Crystal record: Ni5Zn (P4/mmm)

Ni5Zn was modelled from Ni5Cu (P4/mmm) by replacing Cu by Ag, then replacing Ag by Zn.

How was it computed?
r2SCAN: meta-GGA DFT (our DFT code), gave the structure
PBEsol: plane-wave DFT (our DFT code), relaxed for itself
AM05+SOC: plane-wave DFT (VASP), at the r2SCAN geometry

Computing times, on virtual CPUs of a shared AMD EPYC server
Method | k-points | One run
r2SCAN (our DFT code) | 15×15×4 | 67 s on 1 CPU
PBEsol (our DFT code) | 15×15×4 | 46 s on 1 CPU
AM05+SOC (VASP) | 15×15×4 | not given
r2SCAN (our DFT code, second run) | 15×15×4 | 51 s on 1 CPU
PBEsol+DMFT (w2dynamics) | 22×22×6 | not given
One run is the wall time to compute the 6-atom cell from scratch, at fixed geometry with those k-points, plus any analysis of its bands, orbitals and charges, which differs between methods. DMFT's k-points and times are for primitive cells, which can have fewer atoms, and one run covers its bands and all the iterations of its loop.

r2SCAN tends to overstate a metal's moments. The density of states is a broadened average over interpolated bands, and can be 20% or more from the value at the Fermi level itself. Bulk Ni5Zn was computed with parallel spins. At its relaxed geometry under PBEsol, one antiparallel start ends within 15 meV per magnetic atom, so the true order is left open. That test may not hold for r2SCAN, which finds much larger moments.

Where are the atoms?
{"space_group": "P4/mmm (No. 123)", "abc_angstrom": [2.506, 2.506, 10.382], "angles": [90, 90, 90], "sites": [["Ni", "1a", 0, 0, 0], ["Ni", "2g", 0, 0, 0.3265], ["Ni", "2h", 0.5, 0.5, 0.1636], ["Zn", "1d", 0.5, 0.5, 0.5]]}

What is known of its stability?
At 0 K, r2SCAN finds no imaginary vibration at the zone centre.

What does the calculation predict?
Formation energy (eV/atom): r2SCAN gives −0.051, PBEsol gives −0.066
Spin moment per atom (μB): r2SCAN gives 0.50, PBEsol gives 0.39, AM05+SOC gives 0.39
Volume per atom (Å³): r2SCAN gives 10.87, PBEsol gives 10.73
Bulk modulus (GPa): PBEsol gives 209
Density of states at E_F (states/eV per atom): r2SCAN gives 1.02, PBEsol gives 1.33, AM05+SOC gives 1.39
Shear modulus (GPa): PBEsol gives 93

It has no band gap in r2SCAN, and the states at the Fermi level are mainly Ni d. The machine-learned potential SevenNet-l3i5 disagrees on the shear modulus, giving 66 GPa. Dynamical mean-field theory (PBEsol+DMFT in w2dynamics; U = 8.5 eV and J = 0.93 eV on Ni d) describes the paramagnet at 600 K. Such results depend on U and J. The paramagnet is a Fermi liquid. It has a mass enhancement of 2.2 and no large unscreened d moment.